Relaxed structures: LaCeCu2Si2

In LaCeCu2Si2, every Si atom was replaced by Ge or Sn. Each began in the structure of LaCeCu2Si2, and the atoms and the lattice relaxed within its symmetry.

LaCeCu2Si2 (P-6m2), spin-polarized, relaxed in PBEsol (GPAW):
{"group": "P-6m2", "cell": {"a": 4.157, "c": 15.96}, "sites": [["Ce", "2g", 0, 0, 0.3792], ["Cu", "1c", "1/3", "2/3", 0], ["Cu", "1d", "1/3", "2/3", 0.5], ["Cu", "2i", "2/3", "1/3", 0.2629], ["La", "2g", 0, 0, 0.1286], ["Si", "1e", "2/3", "1/3", 0], ["Si", "1f", "2/3", "1/3", 0.5], ["Si", "2h", "1/3", "2/3", 0.2629]]}

LaCeCu2Si2 (P-6m2), spin-polarized, relaxed in LDA (our DFT code):
{"group": "P-6m2", "cell": {"a": 4.09, "c": 16.021}, "sites": [["Ce", "2g", 0, 0, 0.3789], ["Cu", "1c", "1/3", "2/3", 0], ["Cu", "1d", "1/3", "2/3", 0.5], ["Cu", "2i", "2/3", "1/3", 0.2618], ["La", "2g", 0, 0, 0.1288], ["Si", "1e", "2/3", "1/3", 0], ["Si", "1f", "2/3", "1/3", 0.5], ["Si", "2h", "1/3", "2/3", 0.2628]]}

LaCeCu2Si2 (P-6m2), spin-polarized, relaxed in r2SCAN (our DFT code) (doubtful):
{"group": "P-6m2", "cell": {"a": 4.199, "c": 16.498}, "sites": [["Ce", "2g", 0, 0, 0.377], ["Cu", "1c", "1/3", "2/3", 0], ["Cu", "1d", "1/3", "2/3", 0.5], ["Cu", "2i", "2/3", "1/3", 0.2568], ["La", "2g", 0, 0, 0.1271], ["Si", "1e", "2/3", "1/3", 0], ["Si", "1f", "2/3", "1/3", 0.5], ["Si", "2h", "1/3", "2/3", 0.255]]}

LaCeCu2Ge2 (P-6m2), spin-polarized, relaxed in LDA (our DFT code):
{"group": "P-6m2", "cell": {"a": 4.194, "c": 15.617}, "sites": [["Ce", "2g", 0, 0, 0.379], ["Cu", "1c", "1/3", "2/3", 0], ["Cu", "1d", "1/3", "2/3", 0.5], ["Cu", "2i", "2/3", "1/3", 0.264], ["Ge", "1e", "2/3", "1/3", 0], ["Ge", "1f", "2/3", "1/3", 0.5], ["Ge", "2h", "1/3", "2/3", 0.2619], ["La", "2g", 0, 0, 0.1285]]}

LaCeCu2Ge2 (P-6m2), spin-polarized, relaxed in HSE06 (our DFT code):
{"group": "P-6m2", "cell": {"a": 4.336, "c": 16.094}, "sites": [["Ce", "2g", 0, 0, 0.3764], ["Cu", "1c", "1/3", "2/3", 0], ["Cu", "1d", "1/3", "2/3", 0.5], ["Cu", "2i", "2/3", "1/3", 0.2543], ["Ge", "1e", "2/3", "1/3", 0], ["Ge", "1f", "2/3", "1/3", 0.5], ["Ge", "2h", "1/3", "2/3", 0.2527], ["La", "2g", 0, 0, 0.1265]]}

LaCeCu2Sn2 (P-6m2), spin-polarized, unstable to distortion according to a learned potential, relaxed in PBEsol (GPAW):
{"group": "P-6m2", "cell": {"a": 4.53, "c": 15.599}, "sites": [["Ce", "2g", 0, 0, 0.3809], ["Cu", "1c", "1/3", "2/3", 0], ["Cu", "1d", "1/3", "2/3", 0.5], ["Cu", "2i", "2/3", "1/3", 0.2828], ["La", "2g", 0, 0, 0.1301], ["Sn", "1e", "2/3", "1/3", 0], ["Sn", "1f", "2/3", "1/3", 0.5], ["Sn", "2h", "1/3", "2/3", 0.2611]]}

LaCeCu2Sn2 (P-6m2), spin-polarized, unstable to distortion according to a learned potential, relaxed in r2SCAN (our DFT code) (doubtful):
{"group": "P-6m2", "cell": {"a": 4.548, "c": 16.603}, "sites": [["Ce", "2g", 0, 0, 0.3768], ["Cu", "1c", "1/3", "2/3", 0], ["Cu", "1d", "1/3", "2/3", 0.5], ["Cu", "2i", "2/3", "1/3", 0.2591], ["La", "2g", 0, 0, 0.1268], ["Sn", "1e", "2/3", "1/3", 0], ["Sn", "1f", "2/3", "1/3", 0.5], ["Sn", "2h", "1/3", "2/3", 0.253]]}

LaCeCu2Sn2 (P-6m2), spin-polarized, unstable to distortion according to a learned potential, relaxed in HSE06 (our DFT code) (doubtful):
{"group": "P-6m2", "cell": {"a": 4.59, "c": 16.356}, "sites": [["Ce", "2g", 0, 0, 0.3767], ["Cu", "1c", "1/3", "2/3", 0], ["Cu", "1d", "1/3", "2/3", 0.5], ["Cu", "2i", "2/3", "1/3", 0.2569], ["La", "2g", 0, 0, 0.1267], ["Sn", "1e", "2/3", "1/3", 0], ["Sn", "1f", "2/3", "1/3", 0.5], ["Sn", "2h", "1/3", "2/3", 0.2528]]}

LaCeCu2Ge2 (P-6m2), held on the lattice of LaCeCu2Si2, spin-polarized, relaxed in PBEsol (GPAW):
{"group": "P-6m2", "cell": {"a": 4.157, "c": 15.96}, "sites": [["Ce", "2g", 0, 0, 0.3787], ["Cu", "1c", "1/3", "2/3", 0], ["Cu", "1d", "1/3", "2/3", 0.5], ["Cu", "2i", "2/3", "1/3", 0.2621], ["Ge", "1e", "2/3", "1/3", 0], ["Ge", "1f", "2/3", "1/3", 0.5], ["Ge", "2h", "1/3", "2/3", 0.2615], ["La", "2g", 0, 0, 0.1282]]}

LaCeCu2Ge2 (P-6m2), held on the lattice of LaCeCu2Si2, spin-polarized, relaxed in r2SCAN (our DFT code):
{"group": "P-6m2", "cell": {"a": 4.198, "c": 16.499}, "sites": [["Ce", "2g", 0, 0, 0.3769], ["Cu", "1c", "1/3", "2/3", 0], ["Cu", "1d", "1/3", "2/3", 0.5], ["Cu", "2i", "2/3", "1/3", 0.2566], ["Ge", "1e", "2/3", "1/3", 0], ["Ge", "1f", "2/3", "1/3", 0.5], ["Ge", "2h", "1/3", "2/3", 0.2542], ["La", "2g", 0, 0, 0.127]]}

LaCeCu2Ge2 (P-6m2), held on the lattice of LaCeCu2Si2, spin-polarized, relaxed in HSE06 (our DFT code):
{"group": "P-6m2", "cell": {"a": 4.27, "c": 16.156}, "sites": [["Ce", "2g", 0, 0, 0.3764], ["Cu", "1c", "1/3", "2/3", 0], ["Cu", "1d", "1/3", "2/3", 0.5], ["Cu", "2i", "2/3", "1/3", 0.2542], ["Ge", "1e", "2/3", "1/3", 0], ["Ge", "1f", "2/3", "1/3", 0.5], ["Ge", "2h", "1/3", "2/3", 0.2527], ["La", "2g", 0, 0, 0.1264]]}
